Relaxed structures: K4Au7Ge2

In K4Au7Ge2, one Ge atom in 4 was replaced by Al, Si or Ga. All runs used one cell of 26 atoms, in which the atoms and the lattice relaxed.

K4Au7Ge2 (R-3m), relaxed in r2SCAN:
{"group": "R-3m", "cell": {"a": 6.508, "c": 28.035}, "sites": [["Au", "3a", 0, 0, 0], ["Au", "18h", 0.048, 0.524, 0.7471], ["Ge", "6c", 0, 0, 0.455], ["K", "6c", 0, 0, 0.1894], ["K", "6c", 0, 0, 0.317]]}

K4Au7Ge2 (R-3m), relaxed in PBEsol:
{"group": "R-3m", "cell": {"a": 6.445, "c": 28.017}, "sites": [["Au", "3a", 0, 0, 0], ["Au", "18h", 0.0479, 0.5239, 0.7467], ["Ge", "6c", 0, 0, 0.4552], ["K", "6c", 0, 0, 0.1891], ["K", "6c", 0, 0, 0.3167]]}

Al substituting for Ge in K4Au7Ge2 (R-3m), 1 in 4, relaxed in r2SCAN:
26
Lattice="-6.5142 0 0 3.2571 -5.6415 0 3.2571 -1.8805 18.749" pbc="T T T"
K 0 -3.761 0.467
Au -3.257 -4.025 2.243
Au -5.115 -0.808 2.243
Au -1.4 -0.808 2.243
Al -3.257 -1.88 3.416
K 0 -3.761 4.058
K 3.257 -5.642 5.307
Ge -3.257 -1.881 5.965
Au 0 -5.377 7.151
Au -1.399 -2.953 7.151
Au 1.399 -2.953 7.151
K 3.257 -5.641 8.92
Au 0 -3.761 9.4
K -3.257 -1.88 9.842
Au -1.39 -4.564 11.659
Au 1.39 -4.564 11.659
Au 0 -2.156 11.659
Ge 3.257 -5.641 12.797
K -3.257 -1.88 13.401
K 0 -3.761 14.721
Ge 3.257 -5.641 15.327
Au 1.383 -6.723 16.436
Au 5.131 -6.723 16.436
Au 3.257 -3.478 16.436
K 0 -3.761 18.313
Au -3.257 -1.88 18.711

Al substituting for Ge in K4Au7Ge2 (R-3m), 1 in 4, relaxed in PBEsol:
26
Lattice="-6.444 0 0 3.222 -5.5806 0 3.222 -1.8602 18.7592" pbc="T T T"
K 0 -3.72 0.483
Au -3.222 -3.982 2.229
Au -5.059 -0.799 2.229
Au -1.385 -0.799 2.229
Al -3.222 -1.86 3.425
K 0 -3.72 4.066
K 3.222 -5.581 5.299
Ge -3.222 -1.86 5.961
Au 0 -5.32 7.165
Au -1.385 -2.921 7.165
Au 1.385 -2.921 7.165
K 3.222 -5.581 8.911
Au 0 -3.72 9.402
K -3.222 -1.86 9.858
Au -1.377 -4.516 11.647
Au 1.377 -4.516 11.647
Au 0 -2.13 11.647
Ge 3.222 -5.581 12.808
K -3.222 -1.86 13.425
K 0 -3.72 14.717
Ge 3.222 -5.581 15.327
Au 1.373 -6.648 16.47
Au 5.071 -6.648 16.47
Au 3.222 -3.446 16.47
K 0 -3.72 18.313
Au -3.222 -1.86 18.723

Si substituting for Ge in K4Au7Ge2 (R-3m), 1 in 4, relaxed in r2SCAN:
26
Lattice="-6.4859 0 0 3.243 -5.617 0 3.243 -1.8723 18.5997" pbc="T T T"
Au 3.243 -5.617 0.048
K 0 -3.745 0.479
Au -3.243 -3.996 2.304
Au -5.082 -0.81 2.304
Au -1.403 -0.81 2.304
Si -3.243 -1.872 3.341
K 0 -3.745 4.011
K 3.243 -5.617 5.31
Ge -3.243 -1.872 5.804
Au 0 -5.359 7.016
Au -1.398 -2.938 7.016
Au 1.398 -2.938 7.016
K 3.243 -5.617 8.832
Au 0 -3.745 9.269
K -3.243 -1.872 9.733
Au -1.39 -4.547 11.529
Au 1.39 -4.547 11.529
Au 0 -2.14 11.529
Ge 3.243 -5.617 12.7
K -3.243 -1.872 13.316
K 0 -3.745 14.589
Ge 3.243 -5.617 15.218
Au 1.388 -6.688 16.38
Au 5.098 -6.688 16.38
Au 3.243 -3.475 16.38
K 0 -3.745 18.16

Si substituting for Ge in K4Au7Ge2 (R-3m), 1 in 4, relaxed in PBEsol:
26
Lattice="-6.4183 0 0 3.2092 -5.5584 0 3.2092 -1.8528 18.605" pbc="T T T"
Au 3.209 -5.558 0.047
K 0 -3.706 0.491
Au -3.209 -3.955 2.291
Au -5.03 -0.802 2.291
Au -1.389 -0.802 2.291
Si -3.209 -1.853 3.346
K 0 -3.706 4.024
K 3.209 -5.558 5.299
Ge -3.209 -1.853 5.8
Au 0 -5.304 7.03
Au -1.385 -2.906 7.03
Au 1.385 -2.906 7.03
K 3.209 -5.558 8.822
Au 0 -3.706 9.271
K -3.209 -1.853 9.748
Au -1.377 -4.501 11.518
Au 1.377 -4.501 11.518
Au 0 -2.116 11.518
Ge 3.209 -5.558 12.708
K -3.209 -1.853 13.332
K 0 -3.706 14.584
Ge 3.209 -5.558 15.215
Au 1.376 -6.617 16.4
Au 5.043 -6.617 16.4
Au 3.209 -3.441 16.4
K 0 -3.706 18.157

Ga substituting for Ge in K4Au7Ge2 (R-3m), 1 in 4, relaxed in r2SCAN:
26
Lattice="-6.5077 0 0 3.2539 -5.6359 0 3.2539 -1.8786 18.7537" pbc="T T T"
K 0 -3.757 0.472
Au -3.254 -4.022 2.235
Au -5.11 -0.807 2.235
Au -1.398 -0.807 2.235
Ga -3.254 -1.879 3.447
K 0 -3.757 4.05
K 3.254 -5.636 5.293
Ge -3.254 -1.879 5.962
Au 0 -5.373 7.15
Au -1.399 -2.95 7.15
Au 1.399 -2.95 7.15
K 3.254 -5.636 8.912
Au 0 -3.757 9.398
K -3.254 -1.879 9.847
Au -1.39 -4.56 11.656
Au 1.39 -4.56 11.656
Au 0 -2.152 11.656
Ge 3.254 -5.636 12.801
K -3.254 -1.879 13.411
K 0 -3.757 14.724
Ge 3.254 -5.636 15.329
Au 1.386 -6.714 16.453
Au 5.122 -6.714 16.453
Au 3.254 -3.479 16.453
K 0 -3.757 18.327
Au -3.254 -1.879 18.72

Ga substituting for Ge in K4Au7Ge2 (R-3m), 1 in 4, relaxed in PBEsol:
26
Lattice="-6.435 0 0 3.2175 -5.5729 0 3.2175 -1.8576 18.7693" pbc="T T T"
K 0 -3.715 0.488
Au -3.218 -3.975 2.222
Au -5.051 -0.799 2.222
Au -1.384 -0.799 2.222
Ga -3.218 -1.858 3.46
K 0 -3.715 4.059
K 3.218 -5.573 5.288
Ge -3.218 -1.858 5.959
Au 0 -5.314 7.165
Au -1.384 -2.916 7.165
Au 1.384 -2.916 7.165
K 3.218 -5.573 8.907
Au 0 -3.715 9.403
K -3.218 -1.858 9.865
Au -1.377 -4.51 11.647
Au 1.377 -4.51 11.647
Au 0 -2.125 11.647
Ge 3.218 -5.573 12.817
K -3.218 -1.858 13.438
K 0 -3.715 14.723
Ge 3.218 -5.573 15.333
Au 1.375 -6.637 16.492
Au 5.06 -6.637 16.492
Au 3.218 -3.445 16.492
K 0 -3.715 18.328
Au -3.218 -1.858 18.739
